Relaxed structures: Pt3CuAl6

Films of Pt3CuAl6 with (11-20) faces were cut to different thicknesses. Each has the bulk's composition, and bare surfaces. The in-plane lattice was held at the bulk's, and all atoms relaxed.

The (11-20) surface of Pt3CuAl6 (P3m1), 4.2 Å film, relaxed in r2SCAN:
20
Lattice="10.2468 0 0 0 7.2833 0 0 0 15.0991" pbc="T T F"
Al 5.207 1.222 6.466
Al 10.214 1.205 6.537
Pt 9.374 3.632 6.495
Cu 4.337 3.66 6.508
Pt 5.888 6.049 6.535
Pt 0.863 6.064 6.502
Al 6.887 3.691 6.562
Al 3.35 6.024 6.56
Al 8.429 6.014 6.603
Al 1.81 3.71 6.653
Al 1.81 0.069 8.446
Al 6.887 0.049 8.537
Al 3.35 2.383 8.54
Al 8.429 2.372 8.496
Cu 4.337 0.018 8.591
Pt 0.863 2.422 8.597
Pt 5.888 2.407 8.564
Al 10.214 4.847 8.562
Al 5.207 4.864 8.633
Pt 9.374 7.274 8.604

The (11-20) surface of Pt3CuAl6 (P3m1), 4.2 Å film, relaxed in PBEsol:
20
Lattice="10.232 0 0 0 7.271 0 0 0 15.0991" pbc="T T F"
Al 5.191 1.216 6.452
Al 10.204 1.205 6.51
Pt 9.375 3.635 6.504
Cu 4.336 3.659 6.514
Pt 0.849 6.047 6.509
Al 3.338 6.019 6.547
Pt 5.872 6.033 6.544
Al 1.81 3.696 6.638
Al 6.885 3.684 6.56
Al 8.416 6.008 6.592
Al 6.885 0.048 8.539
Al 1.81 0.06 8.461
Al 8.416 2.373 8.507
Cu 4.336 0.023 8.585
Pt 9.375 0 8.595
Pt 0.849 2.412 8.59
Al 3.338 2.384 8.552
Pt 5.872 2.398 8.555
Al 10.204 4.84 8.589
Al 5.191 4.852 8.647

The (11-20) surface of Pt3CuAl6 (P3m1), 6.3 Å film, relaxed in r2SCAN:
30
Lattice="10.2468 0 0 0 7.2833 0 0 0 17.1981" pbc="T T F"
Al 5.235 1.205 6.436
Al 0.001 1.219 6.46
Cu 4.346 3.634 6.547
Al 6.916 3.721 6.544
Al 3.323 6.012 6.517
Pt 9.403 3.622 6.597
Al 1.809 3.726 6.572
Al 8.415 5.997 6.553
Pt 0.836 6.092 6.595
Pt 5.859 6.063 6.604
Cu 4.299 0.057 8.599
Pt 9.349 0.058 8.599
Pt 0.91 2.364 8.599
Pt 5.886 2.365 8.599
Al 8.416 2.436 8.599
Al 3.342 2.456 8.599
Al 5.143 4.833 8.599
Al 10.227 4.852 8.599
Al 1.829 7.267 8.599
Al 6.89 7.261 8.599
Pt 9.403 3.622 10.601
Al 1.809 3.726 10.626
Al 8.415 5.997 10.645
Pt 0.836 6.092 10.603
Pt 5.859 6.063 10.595
Al 0.001 1.219 10.738
Cu 4.346 3.634 10.651
Al 6.916 3.721 10.654
Al 3.323 6.012 10.681
Al 5.235 1.205 10.762

The (11-20) surface of Pt3CuAl6 (P3m1), 6.3 Å film, relaxed in PBEsol:
30
Lattice="10.232 0 0 0 7.271 0 0 0 17.1981" pbc="T T F"
Al 0.003 1.217 6.448
Al 5.222 1.205 6.427
Cu 4.342 3.63 6.545
Al 6.909 3.709 6.543
Al 3.316 6.009 6.516
Pt 9.397 3.618 6.596
Al 1.81 3.714 6.568
Pt 5.848 6.05 6.604
Al 8.403 5.992 6.551
Pt 0.826 6.08 6.594
Cu 4.304 0.058 8.599
Pt 9.348 0.06 8.599
Pt 0.897 2.359 8.599
Pt 5.871 2.361 8.599
Al 8.402 2.434 8.599
Al 3.333 2.451 8.599
Al 5.128 4.823 8.599
Al 10.214 4.844 8.599
Al 6.884 7.247 8.599
Al 1.832 7.253 8.599
Pt 9.397 3.618 10.602
Al 1.81 3.714 10.63
Pt 5.848 6.05 10.594
Al 8.403 5.992 10.647
Pt 0.826 6.08 10.604
Al 0.003 1.217 10.75
Cu 4.342 3.63 10.653
Al 6.909 3.709 10.655
Al 3.316 6.009 10.682
Al 5.222 1.205 10.771

The (11-20) surface of Pt3CuAl6 (P3m1), 8.4 Å film, relaxed in r2SCAN:
40
Lattice="10.2468 0 0 0 7.2833 0 0 0 19.2972" pbc="T T F"
Al 5.238 1.211 6.445
Al 0 1.223 6.491
Cu 4.359 3.642 6.536
Al 1.792 3.723 6.547
Al 6.914 3.7 6.498
Al 3.319 6.018 6.51
Al 8.431 5.991 6.535
Pt 9.413 3.615 6.56
Pt 0.823 6.094 6.561
Pt 5.863 6.061 6.58
Al 1.827 0 8.549
Al 3.324 2.429 8.524
Al 8.411 2.432 8.546
Cu 4.301 0.026 8.641
Al 5.193 4.841 8.58
Al 10.229 4.855 8.575
Al 6.906 7.279 8.556
Pt 9.363 0.025 8.662
Pt 0.89 2.41 8.672
Pt 5.871 2.401 8.662
Pt 9.363 3.666 10.635
Pt 5.871 6.043 10.635
Pt 0.89 6.051 10.625
Al 5.193 1.199 10.717
Al 10.229 1.213 10.722
Al 1.827 3.642 10.748
Al 6.906 3.638 10.741
Cu 4.301 3.668 10.656
Al 3.324 6.071 10.773
Al 8.411 6.074 10.751
Pt 5.863 2.419 12.717
Pt 0.823 2.452 12.736
Pt 9.413 7.257 12.738
Cu 4.359 0.001 12.762
Al 1.792 0.081 12.75
Al 6.914 0.058 12.8
Al 8.431 2.349 12.762
Al 3.319 2.377 12.787
Al 0 4.864 12.806
Al 5.238 4.852 12.853

The (11-20) surface of Pt3CuAl6 (P3m1), 8.4 Å film, relaxed in PBEsol:
40
Lattice="10.232 0 0 0 7.271 0 0 0 19.2972" pbc="T T F"
Al 5.226 1.211 6.435
Al 0 1.22 6.479
Cu 4.354 3.638 6.535
Al 1.796 3.715 6.548
Al 6.906 3.689 6.505
Al 3.313 6.019 6.511
Al 8.418 5.986 6.534
Pt 9.407 3.612 6.563
Pt 5.853 6.047 6.584
Pt 0.815 6.081 6.564
Al 3.318 2.425 8.527
Cu 4.303 0.026 8.636
Al 8.398 2.428 8.552
Al 5.168 4.831 8.584
Al 10.215 4.847 8.579
Al 1.83 7.269 8.555
Al 6.9 7.264 8.56
Pt 9.361 0.026 8.66
Pt 0.88 2.404 8.668
Pt 5.86 2.395 8.662
Pt 9.361 3.662 10.637
Pt 0.88 6.04 10.629
Pt 5.86 6.03 10.636
Al 5.168 1.195 10.714
Al 10.215 1.211 10.718
Al 1.83 3.634 10.742
Al 6.9 3.628 10.737
Cu 4.303 3.662 10.661
Al 8.398 6.064 10.745
Al 3.318 6.061 10.77
Al 1.796 0.079 12.749
Pt 0.815 2.445 12.733
Pt 5.853 2.412 12.713
Pt 9.407 7.247 12.734
Cu 4.354 0.002 12.762
Al 6.906 0.054 12.793
Al 3.313 2.384 12.786
Al 8.418 2.351 12.763
Al 0 4.855 12.818
Al 5.226 4.847 12.862
